Relaxed structures: Y2Ga

In Y2Ga, every Ga atom was replaced by Al, Si or Zn. Each began in the structure of Y2Ga, and the atoms and the lattice relaxed within its symmetry.

Y2Ga (I4/mcm), relaxed in PBEsol:
{"group": "I4/mcm", "cell": {"a": 7.022, "c": 6.347}, "sites": [["Ga", "4a", 0, 0, 0.25], ["Y", "8h", 0.1735, 0.3265, 0.5]]}

Y2Ga (I4/mcm), relaxed in r2SCAN+rVV10+SOC:
{"group": "I4/mcm", "cell": {"a": 7.112, "c": 6.378}, "sites": [["Ga", "4a", 0, 0, 0.25], ["Y", "8h", 0.1736, 0.3264, 0.5]]}

Y2Al (I4/mcm), relaxed in r2SCAN:
{"group": "I4/mcm", "cell": {"a": 7.31, "c": 6.354}, "sites": [["Al", "4a", 0, 0, 0.25], ["Y", "8h", 0.1715, 0.3285, 0.5]]}

Y2Al (I4/mcm), relaxed in PBEsol:
{"group": "I4/mcm", "cell": {"a": 7.197, "c": 6.303}, "sites": [["Al", "4a", 0, 0, 0.25], ["Y", "8h", 0.1709, 0.3291, 0.5]]}

Y2Al (I4/mcm), relaxed in r2SCAN+rVV10+SOC:
{"group": "I4/mcm", "cell": {"a": 7.287, "c": 6.335}, "sites": [["Al", "4a", 0, 0, 0.25], ["Y", "8h", 0.171, 0.329, 0.5]]}

Y2Si (I4/mcm), unstable to distortion according to a learned potential, relaxed in PBEsol:
{"group": "I4/mcm", "cell": {"a": 7.0, "c": 6.021}, "sites": [["Si", "4a", 0, 0, 0.25], ["Y", "8h", 0.1714, 0.3286, 0.5]]}

Y2Si (I4/mcm), unstable to distortion according to a learned potential, relaxed in r2SCAN+rVV10+SOC:
{"group": "I4/mcm", "cell": {"a": 7.075, "c": 6.114}, "sites": [["Si", "4a", 0, 0, 0.25], ["Y", "8h", 0.1727, 0.3273, 0.5]]}

Y2Zn (I4/mcm), relaxed in PBEsol:
{"group": "I4/mcm", "cell": {"a": 6.914, "c": 6.467}, "sites": [["Y", "8h", 0.1755, 0.3245, 0.5], ["Zn", "4a", 0, 0, 0.25]]}

Y2Zn (I4/mcm), relaxed in r2SCAN+rVV10+SOC:
{"group": "I4/mcm", "cell": {"a": 7.143, "c": 6.287}, "sites": [["Y", "8h", 0.1719, 0.3281, 0.5], ["Zn", "4a", 0, 0, 0.25]]}

Y2Al (I4/mcm), held on the lattice of Y2Ga, relaxed in r2SCAN:
{"group": "I4/mcm", "cell": {"a": 7.139, "c": 6.404}, "sites": [["Al", "4a", 0, 0, 0.25], ["Y", "8h", 0.171, 0.329, 0.5]]}

Y2Al (I4/mcm), held on the lattice of Y2Ga, relaxed in PBEsol:
{"group": "I4/mcm", "cell": {"a": 7.022, "c": 6.347}, "sites": [["Al", "4a", 0, 0, 0.25], ["Y", "8h", 0.1705, 0.3295, 0.5]]}

Y2Al (I4/mcm), held on the lattice of Y2Ga, relaxed in r2SCAN+rVV10+SOC:
{"group": "I4/mcm", "cell": {"a": 7.112, "c": 6.378}, "sites": [["Al", "4a", 0, 0, 0.25], ["Y", "8h", 0.1704, 0.3296, 0.5]]}
